Relaxed structures: YScInN3

Biaxial strain was applied to YScInN3 in the (10-10) plane. Positive strain is tensile. The atoms and the rest of the lattice relaxed, so that the only stress is the imposed one.

YScInN3 (P3m1), -1.6% biaxial strain in the (10-10) plane, relaxed in PBEsol (VASP):
{"group": "Cm", "cell": {"a": 5.813, "b": 3.269, "c": 7.823, "beta": 90.31}, "sites": [["In", "2a", 0.4985, 0.5, 0.9953], ["N", "2a", 0.003, 0, 0.5112], ["N", "2a", 0.1642, 0.5, 0.1609], ["N", "2a", 0.3351, 0, 0.823], ["Sc", "2a", 0.1659, 0.5, 0.6748], ["Y", "2a", 0.3334, 0, 0.3348]]}

YScInN3 (P3m1), -0.8% biaxial strain in the (10-10) plane, relaxed in PBEsol (VASP):
{"group": "Cm", "cell": {"a": 5.783, "b": 3.295, "c": 7.886, "beta": 90.17}, "sites": [["In", "2a", 0.4992, 0.5, 0.9954], ["N", "2a", 0.0015, 0, 0.5111], ["N", "2a", 0.1654, 0.5, 0.161], ["N", "2a", 0.3343, 0, 0.823], ["Sc", "2a", 0.1663, 0.5, 0.6746], ["Y", "2a", 0.3333, 0, 0.3348]]}

YScInN3 (P3m1), +0.8% biaxial strain in the (10-10) plane, relaxed in PBEsol (VASP):
{"group": "Cm", "cell": {"a": 5.726, "b": 3.349, "c": 8.013, "beta": 90.22}, "sites": [["In", "2a", 0.4992, 0.5, 0.9956], ["N", "2a", 0.0015, 0, 0.5108], ["N", "2a", 0.1679, 0.5, 0.823], ["N", "2a", 0.3318, 0, 0.1613], ["Sc", "2a", 0.3331, 0, 0.6744], ["Y", "2a", 0.1665, 0.5, 0.335]]}

YScInN3 (P3m1), +1.6% biaxial strain in the (10-10) plane, relaxed in PBEsol (VASP):
{"group": "Cm", "cell": {"a": 5.699, "b": 3.375, "c": 8.077, "beta": 90.49}, "sites": [["In", "2a", 0.4984, 0.5, 0.9959], ["N", "2a", 0.003, 0, 0.5105], ["N", "2a", 0.1694, 0.5, 0.8227], ["N", "2a", 0.3301, 0, 0.1614], ["Sc", "2a", 0.3331, 0, 0.6743], ["Y", "2a", 0.166, 0.5, 0.3352]]}

YScInN3 (P3m1), +1.6% biaxial strain in the (10-10) plane, other dimensions held, relaxed in PBEsol (VASP):
{"group": "Cm", "cell": {"a": 5.754, "b": 3.375, "c": 8.077, "beta": 90.0}, "sites": [["In", "2a", 0.4992, 0.5, 0.9959], ["N", "2a", 0.0018, 0, 0.5103], ["N", "2a", 0.1675, 0.5, 0.8227], ["N", "2a", 0.3321, 0, 0.1615], ["Sc", "2a", 0.3326, 0, 0.6744], ["Y", "2a", 0.1668, 0.5, 0.3352]]}
